Relaxed structures: C22H8NiO6S12

Hydrostatic pressure was applied to C22H8NiO6S12. The atoms and the lattice relaxed at each pressure.

C22H8NiO6S12 (P21/c), relaxed in r2SCAN+D3(BJ) (our DFT code):
{"group": "P2_1/c", "cell": {"a": 8.609, "b": 21.45, "c": 7.484, "beta": 95.76}, "sites": [["C", "4e", 0.0112, 0.133, 0.2035], ["C", "4e", 0.1115, 0.6522, 0.2128], ["C", "4e", 0.1158, 0.5336, 0.1945], ["C", "4e", 0.1538, 0.0281, 0.6636], ["C", "4e", 0.1687, 0.1466, 0.6582], ["C", "4e", 0.2902, 0.1271, 0.5725], ["C", "4e", 0.3189, 0.6906, 0.6236], ["C", "4e", 0.3884, 0.6311, 0.5805], ["C", "4e", 0.428, 0.7398, 0.5618], ["C", "4e", 0.4418, 0.2067, 0.02], ["C", "4e", 0.4787, 0.1409, 0.0096], ["H", "4e", 0.0929, 0.163, 0.1438], ["H", "4e", 0.1421, 0.1949, 0.6818], ["H", "4e", 0.1461, 0.7003, 0.1959], ["H", "4e", 0.3742, 0.1573, 0.517], ["Ni", "2b", 0.5, 0, 0], ["O", "4e", 0.1982, 0.7008, 0.6926], ["O", "4e", 0.3296, 0.2312, 0.0801], ["O", "4e", 0.4139, 0.7039, 0.0755], ["S", "4e", 0.0419, 0.0539, 0.1938], ["S", "4e", 0.0492, 0.0906, 0.7345], ["S", "4e", 0.2206, 0.5955, 0.122], ["S", "4e", 0.3093, 0.0481, 0.5477], ["S", "4e", 0.33, 0.5578, 0.6221], ["S", "4e", 0.3808, 0.0809, 0.0898]]}

C22H8NiO6S12 (P21/c), relaxed in rVV10 (our DFT code):
{"group": "P2_1/c", "cell": {"a": 8.602, "b": 21.543, "c": 7.496, "beta": 95.71}, "sites": [["C", "4e", 0.013, 0.134, 0.2023], ["C", "4e", 0.1102, 0.6533, 0.2134], ["C", "4e", 0.1163, 0.5342, 0.1961], ["C", "4e", 0.1545, 0.0276, 0.6648], ["C", "4e", 0.1701, 0.1467, 0.6584], ["C", "4e", 0.2924, 0.127, 0.5727], ["C", "4e", 0.3187, 0.6914, 0.6247], ["C", "4e", 0.3881, 0.6317, 0.5819], ["C", "4e", 0.4287, 0.7406, 0.5615], ["C", "4e", 0.4408, 0.207, 0.0206], ["C", "4e", 0.4789, 0.1413, 0.0102], ["H", "4e", 0.096, 0.1641, 0.143], ["H", "4e", 0.1432, 0.1951, 0.6817], ["H", "4e", 0.1444, 0.7016, 0.1957], ["H", "4e", 0.3775, 0.157, 0.5168], ["Ni", "2b", 0.5, 0, 0], ["O", "4e", 0.1965, 0.7018, 0.6945], ["O", "4e", 0.3264, 0.2312, 0.0812], ["O", "4e", 0.4151, 0.7027, 0.0742], ["S", "4e", 0.0431, 0.0545, 0.1908], ["S", "4e", 0.0487, 0.0906, 0.7359], ["S", "4e", 0.2217, 0.5965, 0.1225], ["S", "4e", 0.3119, 0.0476, 0.548], ["S", "4e", 0.3292, 0.5584, 0.6263], ["S", "4e", 0.3815, 0.0814, 0.0942]]}

C22H8NiO6S12 (P21/c), relaxed in LDA (CP2K):
{"group": "P2_1/c", "cell": {"a": 8.371, "b": 21.098, "c": 7.221, "beta": 96.31}, "sites": [["C", "4e", 0.0197, 0.1354, 0.2006], ["C", "4e", 0.1084, 0.6551, 0.2179], ["C", "4e", 0.1141, 0.5352, 0.1988], ["C", "4e", 0.1534, 0.0274, 0.6667], ["C", "4e", 0.1705, 0.1472, 0.6585], ["C", "4e", 0.297, 0.1268, 0.5749], ["C", "4e", 0.3176, 0.6925, 0.6247], ["C", "4e", 0.3862, 0.6319, 0.5814], ["C", "4e", 0.4307, 0.7413, 0.5621], ["C", "4e", 0.4372, 0.2075, 0.0195], ["C", "4e", 0.4771, 0.1414, 0.0102], ["H", "4e", 0.1073, 0.1662, 0.1422], ["H", "4e", 0.1444, 0.1971, 0.6805], ["H", "4e", 0.1448, 0.7049, 0.202], ["H", "4e", 0.3865, 0.1576, 0.5188], ["Ni", "2b", 0.5, 0, 0], ["O", "4e", 0.1933, 0.7037, 0.6961], ["O", "4e", 0.3192, 0.2317, 0.0794], ["O", "4e", 0.4183, 0.7009, 0.0755], ["S", "4e", 0.0451, 0.0913, 0.7344], ["S", "4e", 0.0504, 0.0552, 0.1918], ["S", "4e", 0.2221, 0.5981, 0.127], ["S", "4e", 0.3145, 0.0468, 0.5505], ["S", "4e", 0.3271, 0.5577, 0.6228], ["S", "4e", 0.3801, 0.0803, 0.0932]]}

C22H8NiO6S12 (P21/c), at 1.5 GPa, relaxed in r2SCAN+D3(BJ) (our DFT code):
{"group": "P2_1/c", "cell": {"a": 8.434, "b": 21.267, "c": 7.12, "beta": 96.13}, "sites": [["C", "4e", 0.0137, 0.1335, 0.1974], ["C", "4e", 0.1125, 0.6528, 0.218], ["C", "4e", 0.1178, 0.5334, 0.199], ["C", "4e", 0.1563, 0.0288, 0.667], ["C", "4e", 0.1686, 0.1482, 0.6541], ["C", "4e", 0.2945, 0.1283, 0.569], ["C", "4e", 0.3144, 0.6908, 0.6362], ["C", "4e", 0.3854, 0.6309, 0.5909], ["C", "4e", 0.4267, 0.7404, 0.5739], ["C", "4e", 0.4399, 0.2071, 0.0092], ["C", "4e", 0.4796, 0.1411, 0.0032], ["H", "4e", 0.098, 0.1639, 0.137], ["H", "4e", 0.1396, 0.1969, 0.6753], ["H", "4e", 0.1468, 0.7014, 0.2008], ["H", "4e", 0.3802, 0.1584, 0.5102], ["Ni", "2b", 0.5, 0, 0], ["O", "4e", 0.1906, 0.7011, 0.7068], ["O", "4e", 0.3234, 0.2316, 0.0679], ["O", "4e", 0.4129, 0.7028, 0.0876], ["S", "4e", 0.0447, 0.0538, 0.1878], ["S", "4e", 0.047, 0.092, 0.7345], ["S", "4e", 0.225, 0.5959, 0.1247], ["S", "4e", 0.3159, 0.0486, 0.5482], ["S", "4e", 0.327, 0.557, 0.6323], ["S", "4e", 0.3816, 0.0818, 0.0932]]}

C22H8NiO6S12 (P21/c), at 1.5 GPa, relaxed in rVV10 (our DFT code):
{"group": "P2_1/c", "cell": {"a": 8.448, "b": 21.364, "c": 7.156, "beta": 96.05}, "sites": [["C", "4e", 0.0161, 0.1343, 0.1974], ["C", "4e", 0.1102, 0.6537, 0.2171], ["C", "4e", 0.1174, 0.5338, 0.1998], ["C", "4e", 0.1566, 0.0283, 0.6676], ["C", "4e", 0.1703, 0.1483, 0.655], ["C", "4e", 0.2968, 0.1281, 0.57], ["C", "4e", 0.3132, 0.6916, 0.6351], ["C", "4e", 0.3843, 0.6316, 0.5909], ["C", "4e", 0.4261, 0.7411, 0.5719], ["C", "4e", 0.4402, 0.2076, 0.0108], ["C", "4e", 0.4805, 0.1417, 0.0046], ["H", "4e", 0.1014, 0.1648, 0.1375], ["H", "4e", 0.1413, 0.1971, 0.6763], ["H", "4e", 0.1438, 0.7025, 0.1988], ["H", "4e", 0.3836, 0.1581, 0.5111], ["Ni", "2b", 0.5, 0, 0], ["O", "4e", 0.1877, 0.7019, 0.7057], ["O", "4e", 0.3216, 0.2317, 0.0697], ["O", "4e", 0.4124, 0.7016, 0.0842], ["S", "4e", 0.0461, 0.0541, 0.1857], ["S", "4e", 0.047, 0.0921, 0.7361], ["S", "4e", 0.2249, 0.5967, 0.1242], ["S", "4e", 0.3181, 0.0481, 0.5486], ["S", "4e", 0.3261, 0.5575, 0.6353], ["S", "4e", 0.3833, 0.0823, 0.0978]]}

C22H8NiO6S12 (P21/c), at 3 GPa, relaxed in LDA (CP2K):
{"group": "P2_1/c", "cell": {"a": 8.144, "b": 20.864, "c": 6.694, "beta": 96.53}, "sites": [["C", "4e", 0.0214, 0.1355, 0.1881], ["C", "4e", 0.1124, 0.6553, 0.2297], ["C", "4e", 0.1182, 0.5344, 0.2063], ["C", "4e", 0.1575, 0.0286, 0.6701], ["C", "4e", 0.1676, 0.1494, 0.6443], ["C", "4e", 0.3022, 0.1285, 0.564], ["C", "4e", 0.3108, 0.6922, 0.6505], ["C", "4e", 0.3814, 0.6313, 0.6027], ["C", "4e", 0.4296, 0.7414, 0.5903], ["C", "4e", 0.4324, 0.2078, 0.9913], ["C", "4e", 0.477, 0.1416, 0.9922], ["H", "4e", 0.1115, 0.1668, 0.1262], ["H", "4e", 0.1361, 0.1997, 0.6601], ["H", "4e", 0.148, 0.7059, 0.2152], ["H", "4e", 0.3931, 0.1591, 0.5004], ["Ni", "2b", 0.5, 0, 0], ["O", "4e", 0.1808, 0.7032, 0.7232], ["O", "4e", 0.3067, 0.232, 0.0456], ["O", "4e", 0.4177, 0.7, 0.1037], ["S", "4e", 0.0411, 0.0933, 0.7298], ["S", "4e", 0.0532, 0.0545, 0.1818], ["S", "4e", 0.2298, 0.5981, 0.1322], ["S", "4e", 0.3222, 0.5559, 0.6399], ["S", "4e", 0.3248, 0.0477, 0.549], ["S", "4e", 0.3806, 0.082, 0.0938]]}
